Crystal record: TaNiGa2 (I4/mmm)

The starting structure is that of TaGa3 (I4/mmm), with 1/3 of the Ga replaced by Ni in one ordered arrangement.

GPAW relaxed the cell in PBEsol, with GPAW's PBE PAW data sets, plane waves to 600 eV, Gaussian smearing of 0.1 eV. A copy was also relaxed with the machine-learned potential SevenNet-l3i5.

Computing times, on virtual CPUs of a shared server
Method | k-points | One run
PBEsol (GPAW) | 10×10×10 | 97 s on 2 CPUs
r2SCAN (VASP) | 10×10×10 | not given
SevenNet-l3i5 | n/a | under 1 s on 1 CPU
One run is the wall time to compute the 4-atom cell from scratch, at fixed geometry with those k-points, plus any analysis of its bands, orbitals and charges, which differs between methods.

A machine-learned potential finds that this structure, once disturbed, distorts and gains at least 93 meV per atom. The density of states is a broadened average over interpolated bands, and can be 20% or more from the value at the Fermi level itself. The properties listed below are for a state with no moment on Ni. The Fermi velocity is from interpolated bands, which at times puts it 10 to 20% too low.

The crystal is tetragonal (I4/mmm). Its primitive cell in fractional coordinates:
a, b, c = 3.808, 3.808, 4.821 Å; α, β, γ = 113.26°, 66.74°, 90°
Ni 0.5 0.5 0
Ga 0.75 0.75 0.5
Ga 0.25 0.25 0.5
Ta 0 0 0

At 0 K, SevenNet-l3i5 finds it unstable against strain.

Property | PBEsol | SevenNet-l3i5
Formation energy (eV/atom) | −0.016 | −0.073
Volume per atom (Å³) | 14.50 | 15.24
Density of states at E_F (states/eV per atom) | 1.13 | n/a
Mean Fermi velocity (10⁵ m/s) | 2.3 | n/a

It has no band gap in PBEsol, and the states at the Fermi level are mainly Ni d and Ta d.